Relaxed structures: Sn2GeSiO8

In Sn2GeSiO8, every Ge atom was replaced by Hf or Pb. Each began in the structure of Sn2GeSiO8, and the atoms and the lattice relaxed within its symmetry.

Sn2GeSiO8 (P2), relaxed in r2SCAN+rVV10:
{"group": "P2", "cell": {"a": 4.496, "b": 5.431, "c": 4.9, "beta": 93.04}, "sites": [["Ge", "1d", 0.5, 0.3506, 0.5], ["O", "2e", 0.2411, 0.1195, 0.3513], ["O", "2e", 0.254, 0.8712, 0.8531], ["O", "2e", 0.2841, 0.4078, 0.8184], ["O", "2e", 0.2873, 0.6041, 0.2995], ["Si", "1c", 0.5, 0.6515, 0], ["Sn", "1a", 0, 0.1746, 0], ["Sn", "1b", 0, 0.8178, 0.5]]}

Sn2HfSiO8 (P2), relaxed in PBEsol:
{"group": "P2", "cell": {"a": 4.634, "b": 5.573, "c": 5.055, "beta": 91.15}, "sites": [["Hf", "1d", 0.5, 0.3354, 0.5], ["O", "2e", 0.2131, 0.1077, 0.3408], ["O", "2e", 0.2621, 0.8741, 0.8437], ["O", "2e", 0.2784, 0.4146, 0.8394], ["O", "2e", 0.2889, 0.6169, 0.2936], ["Si", "1c", 0.5, 0.6603, 0], ["Sn", "1a", 0, 0.1649, 0], ["Sn", "1b", 0, 0.8126, 0.5]]}

Sn2HfSiO8 (P2), relaxed in r2SCAN+rVV10:
{"group": "P2", "cell": {"a": 4.616, "b": 5.555, "c": 5.042, "beta": 91.11}, "sites": [["Hf", "1d", 0.5, 0.3356, 0.5], ["O", "2e", 0.2128, 0.1074, 0.3402], ["O", "2e", 0.2617, 0.8735, 0.8439], ["O", "2e", 0.2775, 0.4138, 0.8407], ["O", "2e", 0.2882, 0.6184, 0.2936], ["Si", "1c", 0.5, 0.6607, 0], ["Sn", "1a", 0, 0.1641, 0], ["Sn", "1b", 0, 0.8133, 0.5]]}

Sn2PbSiO8 (P2), relaxed in PBEsol:
{"group": "P2", "cell": {"a": 4.623, "b": 5.668, "c": 5.134, "beta": 91.13}, "sites": [["O", "2e", 0.2118, 0.0983, 0.333], ["O", "2e", 0.2621, 0.8718, 0.8424], ["O", "2e", 0.2721, 0.4167, 0.8496], ["O", "2e", 0.2818, 0.6227, 0.2869], ["Pb", "1d", 0.5, 0.3408, 0.5], ["Si", "1c", 0.5, 0.6629, 0], ["Sn", "1a", 0, 0.1611, 0], ["Sn", "1b", 0, 0.8161, 0.5]]}

Sn2PbSiO8 (P2), relaxed in r2SCAN+rVV10:
{"group": "P2", "cell": {"a": 4.603, "b": 5.639, "c": 5.114, "beta": 91.04}, "sites": [["O", "2e", 0.2112, 0.0993, 0.3333], ["O", "2e", 0.2618, 0.8715, 0.8428], ["O", "2e", 0.2723, 0.4155, 0.8502], ["O", "2e", 0.2821, 0.6236, 0.2879], ["Pb", "1d", 0.5, 0.3404, 0.5], ["Si", "1c", 0.5, 0.663, 0], ["Sn", "1a", 0, 0.1605, 0], ["Sn", "1b", 0, 0.8164, 0.5]]}

Sn2HfSiO8 (P2), held on the lattice of Sn2GeSiO8, relaxed in r2SCAN:
{"group": "P2", "cell": {"a": 4.506, "b": 5.448, "c": 4.907, "beta": 92.99}, "sites": [["Hf", "1d", 0.5, 0.3342, 0.5], ["O", "2e", 0.2155, 0.0988, 0.3439], ["O", "2e", 0.2659, 0.8801, 0.8431], ["O", "2e", 0.2704, 0.4193, 0.8348], ["O", "2e", 0.2847, 0.6167, 0.2869], ["Si", "1c", 0.5, 0.6637, 0], ["Sn", "1a", 0, 0.1682, 0], ["Sn", "1b", 0, 0.8041, 0.5]]}

Sn2HfSiO8 (P2), held on the lattice of Sn2GeSiO8, relaxed in PBEsol:
{"group": "P2", "cell": {"a": 4.518, "b": 5.458, "c": 4.921, "beta": 93.16}, "sites": [["Hf", "1d", 0.5, 0.3335, 0.5], ["O", "2e", 0.2157, 0.098, 0.3444], ["O", "2e", 0.2669, 0.8818, 0.8424], ["O", "2e", 0.2706, 0.4207, 0.8328], ["O", "2e", 0.2844, 0.6147, 0.2861], ["Si", "1c", 0.5, 0.664, 0], ["Sn", "1a", 0, 0.1697, 0], ["Sn", "1b", 0, 0.8024, 0.5]]}

Sn2HfSiO8 (P2), held on the lattice of Sn2GeSiO8, relaxed in r2SCAN+rVV10:
{"group": "P2", "cell": {"a": 4.497, "b": 5.43, "c": 4.901, "beta": 93.06}, "sites": [["Hf", "1d", 0.5, 0.3335, 0.5], ["O", "2e", 0.2156, 0.0977, 0.3439], ["O", "2e", 0.2666, 0.8814, 0.8426], ["O", "2e", 0.2697, 0.4201, 0.834], ["O", "2e", 0.2841, 0.6161, 0.286], ["Si", "1c", 0.5, 0.6643, 0], ["Sn", "1a", 0, 0.1687, 0], ["Sn", "1b", 0, 0.8029, 0.5]]}
